Relaxed structures: Ga4Se3S

In Ga4Se3S, one Ga atom in 16 (site 4 of 4) was replaced by Zn, Cd or Sn. All runs used one cell of 32 atoms, in which the atoms and the lattice relaxed.

Zn substituting for Ga (site 4 of 4) in Ga4Se3S (P3m1), 1 in 16, relaxed in PBE+D3(BJ) (GPAW):
{"group": "P3m1", "cell": {"a": 7.513, "c": 15.438}, "sites": [["Ga", "1a", 0, 0, 0.4217], ["Ga", "1c", "2/3", "1/3", 0.0807], ["Ga", "1c", "2/3", "1/3", 0.9217], ["Ga", "3d", 0.1668, 0.3335, 0.0808], ["Ga", "3d", 0.1669, 0.3338, 0.9219], ["Ga", "3d", 0.5016, 0.0033, 0.4164], ["Ga", "3d", 0.5028, 0.0057, 0.576], ["S", "1b", "1/3", "2/3", 0.3521], ["S", "3d", 0.3331, 0.1666, 0.3497], ["Se", "1a", 0, 0, 0.1575], ["Se", "1a", 0, 0, 0.8453], ["Se", "1b", "1/3", "2/3", 0.6481], ["Se", "3d", 0, 0.5, 0.8448], ["Se", "3d", 0.3335, 0.1667, 0.6506], ["Se", "3d", 0.5001, 0.0002, 0.1577], ["Zn", "1a", 0, 0, 0.5788]]}

Cd substituting for Ga (site 4 of 4) in Ga4Se3S (P3m1), 1 in 16, spin-polarized, relaxed in PBE+D3(BJ) (GPAW):
{"group": "P3m1", "cell": {"a": 7.54, "c": 15.51}, "sites": [["Cd", "1a", 0, 0, 0.5705], ["Ga", "1a", 0, 0, 0.4076], ["Ga", "1c", "2/3", "1/3", 0.0807], ["Ga", "1c", "2/3", "1/3", 0.9223], ["Ga", "3d", 0.1669, 0.3337, 0.9226], ["Ga", "3d", 0.167, 0.3341, 0.0807], ["Ga", "3d", 0.5022, 0.0044, 0.418], ["Ga", "3d", 0.5049, 0.0099, 0.5778], ["S", "1b", "1/3", "2/3", 0.3551], ["S", "3d", 0.3398, 0.1699, 0.3468], ["Se", "1a", 0, 0, 0.1563], ["Se", "1a", 0, 0, 0.8466], ["Se", "1b", "1/3", "2/3", 0.6461], ["Se", "3d", 0.0002, 0.5001, 0.8462], ["Se", "3d", 0.3429, 0.1714, 0.6556], ["Se", "3d", 0.5, 0, 0.1571]]}

Sn substituting for Ga (site 4 of 4) in Ga4Se3S (P3m1), 1 in 16, relaxed in PBE+D3(BJ) (GPAW):
{"group": "P3m1", "cell": {"a": 7.534, "c": 15.785}, "sites": [["Ga", "1a", 0, 0, 0.3989], ["Ga", "1c", "2/3", "1/3", 0.0811], ["Ga", "1c", "2/3", "1/3", 0.9256], ["Ga", "3d", 0.1664, 0.3327, 0.9255], ["Ga", "3d", 0.1667, 0.3334, 0.0808], ["Ga", "3d", 0.5015, 0.003, 0.573], ["Ga", "3d", 0.5021, 0.0041, 0.4162], ["S", "1b", "1/3", "2/3", 0.3551], ["S", "3d", 0.349, 0.1745, 0.3464], ["Se", "1a", 0, 0, 0.1563], ["Se", "1a", 0, 0, 0.8492], ["Se", "1b", "1/3", "2/3", 0.6468], ["Se", "3d", 0.0004, 0.5002, 0.8501], ["Se", "3d", 0.0006, 0.5003, 0.156], ["Se", "3d", 0.3537, 0.1768, 0.6567], ["Sn", "1a", 0, 0, 0.573]]}
